Relaxed structures: Ni4Cu3

One point defect at a time was put into Ni4Cu3: Ni vacancy (site 2 of 2); Cu vacancy (next to 8 Cu and 4 Ni). The perfect cell has 35 atoms. Its lattice was held, and the atoms relaxed.

A neutral Ni vacancy (site 2 of 2) in Ni4Cu3 (I4/mmm), 35-atom cell, spin-polarized, relaxed in r2SCAN:
{"group": "I4", "cell": {"a": 5.55, "c": 24.739}, "sites": [["Cu", "2a", 0, 0, 0.3122], ["Cu", "2a", 0, 0, 0.6004], ["Cu", "2a", 0, 0, 0.8866], ["Cu", "8c", 0.0987, 0.7026, 0.1015], ["Cu", "8c", 0.0993, 0.6994, 0.8119], ["Cu", "8c", 0.1002, 0.7, 0.3868], ["Ni", "2a", 0, 0, 0.0283], ["Ni", "2a", 0, 0, 0.4603], ["Ni", "2a", 0, 0, 0.7399], ["Ni", "8c", 0.0978, 0.6989, 0.6729], ["Ni", "8c", 0.0983, 0.7051, 0.2387], ["Ni", "8c", 0.1004, 0.7002, 0.9601], ["Ni", "8c", 0.1014, 0.6994, 0.5281]]}

A neutral Ni vacancy (site 2 of 2) in Ni4Cu3 (I4/mmm), 35-atom cell, spin-polarized, relaxed in PBEsol:
{"group": "I4", "cell": {"a": 5.531, "c": 24.586}, "sites": [["Cu", "2a", 0, 0, 0.3122], ["Cu", "2a", 0, 0, 0.6003], ["Cu", "2a", 0, 0, 0.8866], ["Cu", "8c", 0.0986, 0.7028, 0.1017], ["Cu", "8c", 0.0994, 0.6993, 0.8119], ["Cu", "8c", 0.1003, 0.7, 0.3868], ["Ni", "2a", 0, 0, 0.0285], ["Ni", "2a", 0, 0, 0.46], ["Ni", "2a", 0, 0, 0.7402], ["Ni", "8c", 0.0979, 0.7056, 0.2388], ["Ni", "8c", 0.0983, 0.6994, 0.6726], ["Ni", "8c", 0.1004, 0.7001, 0.9598], ["Ni", "8c", 0.1014, 0.6993, 0.5284]]}

A neutral Cu vacancy (next to 8 Cu and 4 Ni) in Ni4Cu3 (I4/mmm), 35-atom cell, spin-polarized, relaxed in r2SCAN:
{"group": "I4", "cell": {"a": 5.55, "c": 24.739}, "sites": [["Cu", "2a", 0, 0, 0.6002], ["Cu", "2a", 0, 0, 0.8859], ["Cu", "8c", 0.0987, 0.7012, 0.3859], ["Cu", "8c", 0.1002, 0.7, 0.1003], ["Cu", "8c", 0.1065, 0.6967, 0.813], ["Ni", "2a", 0, 0, 0.0268], ["Ni", "2a", 0, 0, 0.1736], ["Ni", "2a", 0, 0, 0.4588], ["Ni", "2a", 0, 0, 0.7416], ["Ni", "8c", 0.0988, 0.7019, 0.2413], ["Ni", "8c", 0.0998, 0.7, 0.6737], ["Ni", "8c", 0.1002, 0.7, 0.5269], ["Ni", "8c", 0.101, 0.7002, 0.959]]}

A neutral Cu vacancy (next to 8 Cu and 4 Ni) in Ni4Cu3 (I4/mmm), 35-atom cell, spin-polarized, relaxed in PBEsol:
{"group": "I4", "cell": {"a": 5.531, "c": 24.586}, "sites": [["Cu", "2a", 0, 0, 0.6002], ["Cu", "2a", 0, 0, 0.8859], ["Cu", "8c", 0.0986, 0.7014, 0.3859], ["Cu", "8c", 0.1002, 0.7, 0.1002], ["Cu", "8c", 0.1067, 0.6967, 0.813], ["Ni", "2a", 0, 0, 0.0272], ["Ni", "2a", 0, 0, 0.1733], ["Ni", "2a", 0, 0, 0.4585], ["Ni", "2a", 0, 0, 0.7419], ["Ni", "8c", 0.0986, 0.7024, 0.2416], ["Ni", "8c", 0.0997, 0.7, 0.6734], ["Ni", "8c", 0.1002, 0.7, 0.5272], ["Ni", "8c", 0.1009, 0.7, 0.9587]]}
